Crystal record: LaY2Sc2 (P4/mbm)

The starting structure is a calculated one from the Alexandria database (agm003014761).

Method
Our DFT code relaxed the cell in r2SCAN, with our DFT code's soft PAW datasets, plane waves to 500 eV, Gaussian smearing of 0.1 eV. That geometry also served for the hybrid HSE06 (our DFT code). A copy was also relaxed with PBEsol (our DFT code) and the machine-learned potential PET-OMat-S.

Computing times, on virtual CPUs of a shared Intel Xeon server
Method | k-points | One run
r2SCAN (our DFT code) | 3×3×8 | 61 s on 1 CPU
r2SCAN (VASP) | 3×3×8 | not given
PBEsol (our DFT code) | 3×3×8 | 47 s on 1 CPU
HSE06 (our DFT code) | 3×3×8 | 83 s on 4 CPUs
PET-OMat-S | n/a | under 1 s on 1 CPU
One run is the wall time to compute the 10-atom cell from scratch, at fixed geometry with those k-points, plus any analysis of its bands, orbitals and charges, which differs between methods.

HSE06 tends to make a metal's bands too wide and its moments too large, so a GGA is often nearer to measurement. The density of states is a broadened average over interpolated bands, and can be 20% or more from the value at the Fermi level itself.

Structure
The crystal is tetragonal, P4/mbm (No. 127), with a = 9.290 Å, c = 3.647 Å. Its sites are Sc 4g (0.118, 0.382, 0); Y 4h (0.325, 0.175, 1/2); La 2a (0, 0, 0).

Properties
Property | r2SCAN | HSE06 | PBEsol | PET-OMat-S
Formation energy (eV/atom) | 0.084 | n/a | 0.093 | 0.079
Volume per atom (Å³) | 31.47 | n/a | 29.41 | 30.81
Bulk modulus (GPa) | n/a | n/a | 41 | 38
Density of states at E_F (states/eV per atom) | 1.33 | 0.90 | 1.50 | n/a
Shear modulus (GPa) | n/a | n/a | 22 | 22
Debye temperature from elasticity (K) | n/a | n/a | 237 | 236
Highest phonon at Γ (cm⁻¹) | n/a | n/a | 232 | 224

It has no band gap in r2SCAN, and the states at the Fermi level are mainly Y d and Sc d. It has none in HSE06 either.

Stability
At 0 K, PBEsol finds no imaginary vibration at the zone centre. In r2SCAN it is unstable against its elements.